Relaxed structures: Mg

In pure Mg, a fraction x of the Mg atoms was replaced by Li. Every composition used one cell of 8 atoms, and the atoms and the lattice relaxed.

LiMg7 (P-6m2), relaxed in PBE (SIESTA) (doubtful: the k-mesh, or the interpolation on it, may be too coarse):
{"group": "P-6m2", "cell": {"a": 6.364, "c": 5.082}, "sites": [["Li", "1a", 0, 0, 0], ["Mg", "1f", "2/3", "1/3", 0.5], ["Mg", "3j", 0.0004, 0.5002, 0], ["Mg", "3k", 0.1643, 0.3287, 0.5]]}

Li5Mg3 (Cmmm), relaxed in LDA (GPAW):
{"group": "Cmmm", "cell": {"a": 6.7, "b": 9.55, "c": 4.748}, "sites": [["Li", "2b", 0, 0.5, 0], ["Li", "4e", 0.25, 0.25, 0], ["Li", "4h", 0.2393, 0.5, 0.5], ["Mg", "2a", 0, 0, 0], ["Mg", "4j", 0, 0.2422, 0.5]]}

Li5Mg3 (Cmmm), relaxed in LAK (VASP):
{"group": "Cmmm", "cell": {"a": 6.85, "b": 9.758, "c": 4.841}, "sites": [["Li", "2d", 0, 0, 0.5], ["Li", "4f", 0.25, 0.25, 0.5], ["Li", "4g", 0.2366, 0, 0], ["Mg", "2c", 0, 0.5, 0.5], ["Mg", "4i", 0, 0.2613, 0]]}

Li5Mg3 (Cmmm), relaxed in PBE (SIESTA):
{"group": "Cmmm", "cell": {"a": 6.86, "b": 9.727, "c": 4.842}, "sites": [["Li", "2b", 0, 0.5, 0], ["Li", "4e", 0.25, 0.25, 0], ["Li", "4h", 0.237, 0.5, 0.5], ["Mg", "2a", 0, 0, 0], ["Mg", "4j", 0, 0.2419, 0.5]]}

Li7Mg (P-6m2), relaxed in PBE (SIESTA):
{"group": "P-6m2", "cell": {"a": 6.059, "c": 5.008}, "sites": [["Li", "1c", "1/3", "2/3", 0], ["Li", "3j", 0.334, 0.167, 0], ["Li", "3k", 0.501, 0.002, 0.5], ["Mg", "1b", 0, 0, 0.5]]}

Li (P63/mmc), relaxed in LAK (VASP):
{"group": "P6_3/mmc", "cell": {"a": 3.099, "c": 5.05}, "sites": [["Li", "2d", "1/3", "2/3", 0.75]]}
